Relaxed structures: Zn2PBr

Sheets with different numbers of (0001) layers were taken from layered Zn2PBr, stacked as in the bulk. Indices refer to the conventional cell of the ordered crystal (P3m1). Each sheet stands free in vacuum, and its atoms and in-plane lattice relaxed.

Zn2PBr (P3m1), relaxed in r2SCAN+D3(BJ) (VASP):
{"group": "P3m1", "cell": {"a": 3.964, "c": 6.844}, "sites": [["Br", "1c", "2/3", "1/3", 0.8756], ["P", "1a", 0, 0, 0.3926], ["Zn", "1a", 0, 0, 0.0657], ["Zn", "1c", "2/3", "1/3", 0.4162]]}

A sheet of Zn2PBr (P3m1), 1 layer, relaxed in r2SCAN+D3(BJ) (VASP):
4
Lattice="3.9604 0 0 -1.9802 3.4298 0 0 0 16.6933" pbc="T T F"
Br 0 2.287 6.491
Zn 1.98 1.143 7.807
P 1.98 1.143 10.052
Zn 0 2.287 10.161

A sheet of Zn2PBr (P3m1), 2 layers, relaxed in r2SCAN+D3(BJ) (VASP):
8
Lattice="3.9613 0 0 -1.9807 3.4306 0 0 0 23.5093" pbc="T T F"
Br 0 2.287 6.461
Zn 1.981 1.144 7.77
P 1.981 1.144 10.012
Zn 0 2.287 10.164
Br 0 2.287 13.346
Zn 1.981 1.144 14.644
P 1.981 1.144 16.89
Zn 0 2.287 16.999

A sheet of Zn2PBr (P3m1), 4 layers, relaxed in r2SCAN+D3(BJ) (VASP):
16
Lattice="3.9623 0 0 -1.9812 3.4315 0 0 0 37.1414" pbc="T T F"
Br 0 2.288 6.418
Zn 1.981 1.144 7.727
P 1.981 1.144 9.969
Zn 0 2.288 10.122
Br 0 2.288 13.31
Zn 1.981 1.144 14.606
P 1.981 1.144 16.848
Zn 0 2.288 17.011
Br 0 2.288 20.166
Zn 1.981 1.144 21.459
P 1.981 1.144 23.698
Zn 0 2.288 23.849
Br 0 2.288 26.993
Zn 1.981 1.144 28.289
P 1.981 1.144 30.533
Zn 0 2.288 30.629

A sheet of Zn2PBr (P3m1), 4 layers, relaxed in PBE+D3(BJ) (VASP):
16
Lattice="3.9815 0 0 -1.9908 3.4481 0 0 0 37.1414" pbc="T T F"
Br 0 2.299 6.439
Zn 1.991 1.149 7.758
P 1.991 1.149 10.017
Zn 0 2.299 10.185
Br 0 2.299 13.287
Zn 1.991 1.149 14.601
P 1.991 1.149 16.856
Zn 0 2.299 17.014
Br 0 2.299 20.117
Zn 1.991 1.149 21.43
P 1.991 1.149 23.686
Zn 0 2.299 23.83
Br 0 2.299 26.962
Zn 1.991 1.149 28.277
P 1.991 1.149 30.539
Zn 0 2.299 30.628
